Computed properties of YIn2Sc3O6 (C2/m)

This crystal was built from YScO2 (R-3m) by replacing 66.7% of the Y by In in an ordered pattern.

The DFT code relaxed the cell in r2SCAN, with the DFT code's soft PAW datasets, plane waves to 500 eV, Gaussian smearing of 0.1 eV. A copy was also relaxed with the hybrid HISS and PBEsol.

Computing times, on virtual CPUs of a shared AMD EPYC server
Method | k-points | One run
r2SCAN | 7×7×6 | 1.8 min on 1 CPU
PBEsol | 7×7×6 | 72 s on 1 CPU
HISS | 7×7×6 | 81 s on 8 CPUs
One run is the wall time to compute the 12-atom cell from scratch, at fixed geometry with those k-points, plus any analysis of its bands, orbitals and charges, which differs between methods.

HISS tends to make a metal's bands too wide and its moments too large, so a GGA is often nearer to measurement. HISS is a doubly range-separated hybrid on PBE, with exact exchange only at middle range. The density of states is a broadened average over interpolated bands, and can be 20% or more from the value at the Fermi level itself.

The crystal is monoclinic (C2/m). Its primitive cell in POSCAR format:
YIn2Sc3O6
1.0
-5.1471 -2.9727 0.0008
-5.1462 2.9711 0.0016
1.7167 -0.9911 -6.1698
O Sc In Y
6 3 2 1
Direct
0.3231 0.954 0.8304
0.6667 0.2658 0.8302
0.0102 0.6104 0.8304
0.0102 0.3793 0.1696
0.3231 0.7229 0.1696
0.6667 0.0675 0.1698
0.0052 0.4974 0.5
0.3282 0.8359 0.5
0.6667 0.1667 0.5
0.0001 0 0
0.3333 0.3334 0
0.6667 0.6667 0

At 0 K, r2SCAN finds no imaginary vibration at the zone centre, though the machine-learned potential MACE-MPA-0 finds it unstable, with imaginary vibration at the zone centre (down to 68i cm⁻¹). Its r2SCAN energy of mixing from YScO2 and InScO2 in the R-3m structure is +22 meV/atom.

Property | Method and value
Formation energy (eV/atom) | r2SCAN gives −2.282, PBEsol gives −2.117
Volume per atom (Å³) | r2SCAN gives 15.73, HISS gives 15.52, PBEsol gives 15.59
Bulk modulus (GPa) | PBEsol gives 119
Density of states within 0.4 eV of E_F (states/eV per atom) | r2SCAN gives 0.32, HISS gives 0.24, PBEsol gives 0.34

It has no band gap in r2SCAN, and the states at the Fermi level are mainly Sc d. It has none in HISS either.